Relaxed structures: Ca3Ag2Ga

Biaxial strain was applied to Ca3Ag2Ga in the (100) plane. Positive strain is tensile. The atoms and the rest of the lattice relaxed, so that the only stress is the imposed one.

Ca3Ag2Ga (P4/mmm), relaxed in HSE06:
{"group": "P4/mmm", "cell": {"a": 3.679, "c": 11.469}, "sites": [["Ag", "2h", 0.5, 0.5, 0.1684], ["Ca", "1a", 0, 0, 0], ["Ca", "2g", 0, 0, 0.3375], ["Ga", "1d", 0.5, 0.5, 0.5]]}

Ca3Ag2Ga (P4/mmm), relaxed in HISS:
{"group": "P4/mmm", "cell": {"a": 3.688, "c": 11.495}, "sites": [["Ag", "2h", 0.5, 0.5, 0.1688], ["Ca", "1a", 0, 0, 0], ["Ca", "2g", 0, 0, 0.3381], ["Ga", "1d", 0.5, 0.5, 0.5]]}

Ca3Ag2Ga (P4/mmm), -2% biaxial strain in the (100) plane, relaxed in r2SCAN:
{"group": "Pmmm", "cell": {"a": 3.544, "b": 3.679, "c": 11.138}, "sites": [["Ag", "2t", 0.5, 0.5, 0.1686], ["Ca", "1a", 0, 0, 0], ["Ca", "2q", 0, 0, 0.3354], ["Ga", "1h", 0.5, 0.5, 0.5]]}

Ca3Ag2Ga (P4/mmm), -2% biaxial strain in the (100) plane, relaxed in PBEsol:
{"group": "Pmmm", "cell": {"a": 3.507, "b": 3.649, "c": 10.99}, "sites": [["Ag", "2t", 0.5, 0.5, 0.1686], ["Ca", "1a", 0, 0, 0], ["Ca", "2q", 0, 0, 0.3345], ["Ga", "1h", 0.5, 0.5, 0.5]]}

Ca3Ag2Ga (P4/mmm), -2% biaxial strain in the (100) plane, relaxed in HSE06:
{"group": "Pmmm", "cell": {"a": 3.605, "b": 3.75, "c": 11.239}, "sites": [["Ag", "2t", 0.5, 0.5, 0.1689], ["Ca", "1a", 0, 0, 0], ["Ca", "2q", 0, 0, 0.3371], ["Ga", "1h", 0.5, 0.5, 0.5]]}

Ca3Ag2Ga (P4/mmm), -2% biaxial strain in the (100) plane, relaxed in HISS:
{"group": "Pmmm", "cell": {"a": 3.614, "b": 3.752, "c": 11.266}, "sites": [["Ag", "2t", 0.5, 0.5, 0.1694], ["Ca", "1a", 0, 0, 0], ["Ca", "2q", 0, 0, 0.3378], ["Ga", "1h", 0.5, 0.5, 0.5]]}

Ca3Ag2Ga (P4/mmm), -1% biaxial strain in the (100) plane, relaxed in r2SCAN:
{"group": "Pmmm", "cell": {"a": 3.58, "b": 3.641, "c": 11.252}, "sites": [["Ag", "2t", 0.5, 0.5, 0.1682], ["Ca", "1a", 0, 0, 0], ["Ca", "2q", 0, 0, 0.3349], ["Ga", "1h", 0.5, 0.5, 0.5]]}

Ca3Ag2Ga (P4/mmm), -1% biaxial strain in the (100) plane, relaxed in PBEsol:
{"group": "Pmmm", "cell": {"a": 3.542, "b": 3.606, "c": 11.102}, "sites": [["Ag", "2t", 0.5, 0.5, 0.1682], ["Ca", "1a", 0, 0, 0], ["Ca", "2q", 0, 0, 0.3338], ["Ga", "1h", 0.5, 0.5, 0.5]]}

Ca3Ag2Ga (P4/mmm), -1% biaxial strain in the (100) plane, relaxed in HSE06:
{"group": "Pmmm", "cell": {"a": 3.642, "b": 3.708, "c": 11.354}, "sites": [["Ag", "2t", 0.5, 0.5, 0.1686], ["Ca", "1a", 0, 0, 0], ["Ca", "2q", 0, 0, 0.3372], ["Ga", "1h", 0.5, 0.5, 0.5]]}

Ca3Ag2Ga (P4/mmm), -1% biaxial strain in the (100) plane, relaxed in HISS:
{"group": "Pmmm", "cell": {"a": 3.651, "b": 3.716, "c": 11.381}, "sites": [["Ag", "2t", 0.5, 0.5, 0.1691], ["Ca", "1a", 0, 0, 0], ["Ca", "2q", 0, 0, 0.3379], ["Ga", "1h", 0.5, 0.5, 0.5]]}

Ca3Ag2Ga (P4/mmm), +1% biaxial strain in the (100) plane, relaxed in r2SCAN:
{"group": "Pmmm", "cell": {"a": 3.595, "b": 3.652, "c": 11.479}, "sites": [["Ag", "2t", 0.5, 0.5, 0.1678], ["Ca", "1a", 0, 0, 0], ["Ca", "2q", 0, 0, 0.3355], ["Ga", "1h", 0.5, 0.5, 0.5]]}

Ca3Ag2Ga (P4/mmm), +1% biaxial strain in the (100) plane, relaxed in PBEsol:
{"group": "Pmmm", "cell": {"a": 3.555, "b": 3.614, "c": 11.326}, "sites": [["Ag", "2t", 0.5, 0.5, 0.1678], ["Ca", "1a", 0, 0, 0], ["Ca", "2q", 0, 0, 0.3341], ["Ga", "1h", 0.5, 0.5, 0.5]]}

Ca3Ag2Ga (P4/mmm), +1% biaxial strain in the (100) plane, relaxed in HSE06:
{"group": "Pmmm", "cell": {"a": 3.652, "b": 3.715, "c": 11.583}, "sites": [["Ag", "2t", 0.5, 0.5, 0.1683], ["Ca", "1a", 0, 0, 0], ["Ca", "2q", 0, 0, 0.3379], ["Ga", "1h", 0.5, 0.5, 0.5]]}

Ca3Ag2Ga (P4/mmm), +1% biaxial strain in the (100) plane, relaxed in HISS:
{"group": "Pmmm", "cell": {"a": 3.663, "b": 3.725, "c": 11.611}, "sites": [["Ag", "2t", 0.5, 0.5, 0.1687], ["Ca", "1a", 0, 0, 0], ["Ca", "2q", 0, 0, 0.3385], ["Ga", "1h", 0.5, 0.5, 0.5]]}

Ca3Ag2Ga (P4/mmm), +2% biaxial strain in the (100) plane, relaxed in r2SCAN:
{"group": "Pmmm", "cell": {"a": 3.576, "b": 3.688, "c": 11.593}, "sites": [["Ag", "2t", 0.5, 0.5, 0.1677], ["Ca", "1a", 0, 0, 0], ["Ca", "2q", 0, 0, 0.3358], ["Ga", "1h", 0.5, 0.5, 0.5]]}

Ca3Ag2Ga (P4/mmm), +2% biaxial strain in the (100) plane, relaxed in PBEsol:
{"group": "Pmmm", "cell": {"a": 3.534, "b": 3.65, "c": 11.438}, "sites": [["Ag", "2t", 0.5, 0.5, 0.1677], ["Ca", "1a", 0, 0, 0], ["Ca", "2q", 0, 0, 0.3344], ["Ga", "1h", 0.5, 0.5, 0.5]]}

Ca3Ag2Ga (P4/mmm), +2% biaxial strain in the (100) plane, relaxed in HSE06:
{"group": "Pmmm", "cell": {"a": 3.626, "b": 3.752, "c": 11.698}, "sites": [["Ag", "2t", 0.5, 0.5, 0.1684], ["Ca", "1a", 0, 0, 0], ["Ca", "2q", 0, 0, 0.3384], ["Ga", "1h", 0.5, 0.5, 0.5]]}

Ca3Ag2Ga (P4/mmm), +2% biaxial strain in the (100) plane, relaxed in HISS:
{"group": "Pmmm", "cell": {"a": 3.639, "b": 3.762, "c": 11.726}, "sites": [["Ag", "2t", 0.5, 0.5, 0.1688], ["Ca", "1a", 0, 0, 0], ["Ca", "2q", 0, 0, 0.339], ["Ga", "1h", 0.5, 0.5, 0.5]]}

Ca3Ag2Ga (P4/mmm), +2% biaxial strain in the (100) plane, other dimensions held, relaxed in r2SCAN:
{"group": "Pmmm", "cell": {"a": 3.616, "b": 3.688, "c": 11.593}, "sites": [["Ag", "2t", 0.5, 0.5, 0.1676], ["Ca", "1a", 0, 0, 0], ["Ca", "2q", 0, 0, 0.3357], ["Ga", "1h", 0.5, 0.5, 0.5]]}

Ca3Ag2Ga (P4/mmm), +2% biaxial strain in the (100) plane, other dimensions held, relaxed in PBEsol:
{"group": "Pmmm", "cell": {"a": 3.578, "b": 3.65, "c": 11.438}, "sites": [["Ag", "2t", 0.5, 0.5, 0.1677], ["Ca", "1a", 0, 0, 0], ["Ca", "2q", 0, 0, 0.3342], ["Ga", "1h", 0.5, 0.5, 0.5]]}

Ca3Ag2Ga (P4/mmm), +2% biaxial strain in the (100) plane, other dimensions held, relaxed in HSE06:
{"group": "Pmmm", "cell": {"a": 3.679, "b": 3.752, "c": 11.698}, "sites": [["Ag", "2t", 0.5, 0.5, 0.1681], ["Ca", "1a", 0, 0, 0], ["Ca", "2q", 0, 0, 0.338], ["Ga", "1h", 0.5, 0.5, 0.5]]}

Ca3Ag2Ga (P4/mmm), +2% biaxial strain in the (100) plane, other dimensions held, relaxed in HISS:
{"group": "Pmmm", "cell": {"a": 3.688, "b": 3.762, "c": 11.726}, "sites": [["Ag", "2t", 0.5, 0.5, 0.1684], ["Ca", "1a", 0, 0, 0], ["Ca", "2q", 0, 0, 0.3387], ["Ga", "1h", 0.5, 0.5, 0.5]]}
